Relaxed structures: Mg9Si5

In Mg9Si5, one Si atom in 10 (site 1 of 3) was replaced by As, Sn or Sb. All runs used one cell of 28 atoms, in which the atoms and the lattice relaxed.

As substituting for Si (site 1 of 3) in Mg9Si5 (P63/m), 1 in 10, relaxed in r2SCAN:
{"group": "P-6", "cell": {"a": 7.146, "c": 12.292}, "sites": [["As", "1a", 0, 0, 0], ["Mg", "3j", 0.0148, 0.4152, 0], ["Mg", "3k", 0.3241, 0.2609, 0.5], ["Mg", "6l", 0.0728, 0.4169, 0.3354], ["Mg", "6l", 0.2674, 0.2527, 0.1714], ["Si", "1d", "1/3", "2/3", 0.5], ["Si", "2g", 0, 0, 0.3367], ["Si", "2h", "1/3", "2/3", 0.1622], ["Si", "2i", "2/3", "1/3", 0.1443], ["Si", "2i", "2/3", "1/3", 0.3475]]}

As substituting for Si (site 1 of 3) in Mg9Si5 (P63/m), 1 in 10, relaxed in PBEsol:
{"group": "P-6", "cell": {"a": 7.138, "c": 12.228}, "sites": [["As", "1a", 0, 0, 0], ["Mg", "3j", 0.016, 0.4158, 0], ["Mg", "3k", 0.3234, 0.2608, 0.5], ["Mg", "6l", 0.0726, 0.4177, 0.3347], ["Mg", "6l", 0.2669, 0.2514, 0.1717], ["Si", "1d", "1/3", "2/3", 0.5], ["Si", "2g", 0, 0, 0.3382], ["Si", "2h", "1/3", "2/3", 0.1614], ["Si", "2i", "2/3", "1/3", 0.144], ["Si", "2i", "2/3", "1/3", 0.3481]]}

As substituting for Si (site 1 of 3) in Mg9Si5 (P63/m), 1 in 10, relaxed in r2SCAN+SOC:
{"group": "P-6", "cell": {"a": 7.146, "c": 12.29}, "sites": [["As", "1a", 0, 0, 0], ["Mg", "3j", 0.0146, 0.4151, 0], ["Mg", "3k", 0.3239, 0.2608, 0.5], ["Mg", "6l", 0.0728, 0.417, 0.3354], ["Mg", "6l", 0.2673, 0.2527, 0.1714], ["Si", "1d", "1/3", "2/3", 0.5], ["Si", "2g", 0, 0, 0.3366], ["Si", "2h", "1/3", "2/3", 0.1621], ["Si", "2i", "2/3", "1/3", 0.1446], ["Si", "2i", "2/3", "1/3", 0.3477]]}

As substituting for Si (site 1 of 3) in Mg9Si5 (P63/m), 1 in 10, relaxed in HSE06:
{"group": "P-6", "cell": {"a": 7.154, "c": 12.276}, "sites": [["As", "1a", 0, 0, 0], ["Mg", "3j", 0.0145, 0.4153, 0], ["Mg", "3k", 0.3237, 0.2614, 0.5], ["Mg", "6l", 0.0721, 0.4168, 0.3351], ["Mg", "6l", 0.2674, 0.2526, 0.1714], ["Si", "1d", "1/3", "2/3", 0.5], ["Si", "2g", 0, 0, 0.3369], ["Si", "2h", "1/3", "2/3", 0.1621], ["Si", "2i", "2/3", "1/3", 0.145], ["Si", "2i", "2/3", "1/3", 0.3485]]}

Sn substituting for Si (site 1 of 3) in Mg9Si5 (P63/m), 1 in 10, relaxed in r2SCAN:
{"group": "P-6", "cell": {"a": 7.18, "c": 12.416}, "sites": [["Mg", "3j", 0.016, 0.4208, 0], ["Mg", "3k", 0.3212, 0.2611, 0.5], ["Mg", "6l", 0.0723, 0.4174, 0.3361], ["Mg", "6l", 0.2689, 0.2543, 0.176], ["Si", "1d", "1/3", "2/3", 0.5], ["Si", "2g", 0, 0, 0.3404], ["Si", "2h", "1/3", "2/3", 0.1678], ["Si", "2i", "2/3", "1/3", 0.1484], ["Si", "2i", "2/3", "1/3", 0.3491], ["Sn", "1a", 0, 0, 0]]}

Sn substituting for Si (site 1 of 3) in Mg9Si5 (P63/m), 1 in 10, relaxed in PBEsol:
{"group": "P-6", "cell": {"a": 7.172, "c": 12.34}, "sites": [["Mg", "3j", 0.0183, 0.4228, 0], ["Mg", "3k", 0.3231, 0.2617, 0.5], ["Mg", "6l", 0.072, 0.4173, 0.3359], ["Mg", "6l", 0.2699, 0.254, 0.1769], ["Si", "1d", "1/3", "2/3", 0.5], ["Si", "2g", 0, 0, 0.342], ["Si", "2h", "1/3", "2/3", 0.1671], ["Si", "2i", "2/3", "1/3", 0.1463], ["Si", "2i", "2/3", "1/3", 0.3484], ["Sn", "1a", 0, 0, 0]]}

Sn substituting for Si (site 1 of 3) in Mg9Si5 (P63/m), 1 in 10, relaxed in r2SCAN+SOC:
{"group": "P-6", "cell": {"a": 7.18, "c": 12.417}, "sites": [["Mg", "3j", 0.016, 0.4208, 0], ["Mg", "3k", 0.3213, 0.2611, 0.5], ["Mg", "6l", 0.0724, 0.4174, 0.3361], ["Mg", "6l", 0.2689, 0.2543, 0.1759], ["Si", "1d", "1/3", "2/3", 0.5], ["Si", "2g", 0, 0, 0.3404], ["Si", "2h", "1/3", "2/3", 0.1678], ["Si", "2i", "2/3", "1/3", 0.1483], ["Si", "2i", "2/3", "1/3", 0.349], ["Sn", "1a", 0, 0, 0]]}

Sn substituting for Si (site 1 of 3) in Mg9Si5 (P63/m), 1 in 10, relaxed in HSE06:
{"group": "P-6", "cell": {"a": 7.183, "c": 12.407}, "sites": [["Mg", "3j", 0.0162, 0.4209, 0], ["Mg", "3k", 0.3212, 0.2613, 0.5], ["Mg", "6l", 0.0719, 0.4173, 0.3359], ["Mg", "6l", 0.269, 0.2541, 0.1761], ["Si", "1d", "1/3", "2/3", 0.5], ["Si", "2g", 0, 0, 0.3407], ["Si", "2h", "1/3", "2/3", 0.168], ["Si", "2i", "2/3", "1/3", 0.1482], ["Si", "2i", "2/3", "1/3", 0.3496], ["Sn", "1a", 0, 0, 0]]}

Sb substituting for Si (site 1 of 3) in Mg9Si5 (P63/m), 1 in 10, relaxed in r2SCAN:
{"group": "P-6", "cell": {"a": 7.148, "c": 12.521}, "sites": [["Mg", "3j", 0.0277, 0.4295, 0], ["Mg", "3k", 0.3338, 0.2634, 0.5], ["Mg", "6l", 0.0743, 0.4159, 0.3388], ["Mg", "6l", 0.282, 0.2564, 0.1829], ["Sb", "1a", 0, 0, 0], ["Si", "1d", "1/3", "2/3", 0.5], ["Si", "2g", 0, 0, 0.3412], ["Si", "2h", "1/3", "2/3", 0.168], ["Si", "2i", "2/3", "1/3", 0.1252], ["Si", "2i", "2/3", "1/3", 0.3388]]}

Sb substituting for Si (site 1 of 3) in Mg9Si5 (P63/m), 1 in 10, relaxed in PBEsol:
{"group": "P-6", "cell": {"a": 7.149, "c": 12.423}, "sites": [["Mg", "3j", 0.0244, 0.4311, 0], ["Mg", "3k", 0.3292, 0.2619, 0.5], ["Mg", "6l", 0.0737, 0.4168, 0.3381], ["Mg", "6l", 0.2768, 0.2549, 0.182], ["Sb", "1a", 0, 0, 0], ["Si", "1d", "1/3", "2/3", 0.5], ["Si", "2g", 0, 0, 0.3426], ["Si", "2h", "1/3", "2/3", 0.1667], ["Si", "2i", "2/3", "1/3", 0.134], ["Si", "2i", "2/3", "1/3", 0.3409]]}

Sb substituting for Si (site 1 of 3) in Mg9Si5 (P63/m), 1 in 10, relaxed in r2SCAN+SOC:
{"group": "P-6", "cell": {"a": 7.148, "c": 12.52}, "sites": [["Mg", "3j", 0.0279, 0.4295, 0], ["Mg", "3k", 0.3339, 0.2634, 0.5], ["Mg", "6l", 0.0743, 0.4159, 0.3388], ["Mg", "6l", 0.2822, 0.2564, 0.1829], ["Sb", "1a", 0, 0, 0], ["Si", "1d", "1/3", "2/3", 0.5], ["Si", "2g", 0, 0, 0.3412], ["Si", "2h", "1/3", "2/3", 0.168], ["Si", "2i", "2/3", "1/3", 0.1249], ["Si", "2i", "2/3", "1/3", 0.3388]]}

Sb substituting for Si (site 1 of 3) in Mg9Si5 (P63/m), 1 in 10, relaxed in HSE06:
{"group": "P-6", "cell": {"a": 7.16, "c": 12.497}, "sites": [["Mg", "3j", 0.0214, 0.4293, 0], ["Mg", "3k", 0.3295, 0.2628, 0.5], ["Mg", "6l", 0.0731, 0.4163, 0.3382], ["Mg", "6l", 0.2772, 0.2561, 0.1814], ["Sb", "1a", 0, 0, 0], ["Si", "1d", "1/3", "2/3", 0.5], ["Si", "2g", 0, 0, 0.3411], ["Si", "2h", "1/3", "2/3", 0.1673], ["Si", "2i", "2/3", "1/3", 0.1355], ["Si", "2i", "2/3", "1/3", 0.3428]]}
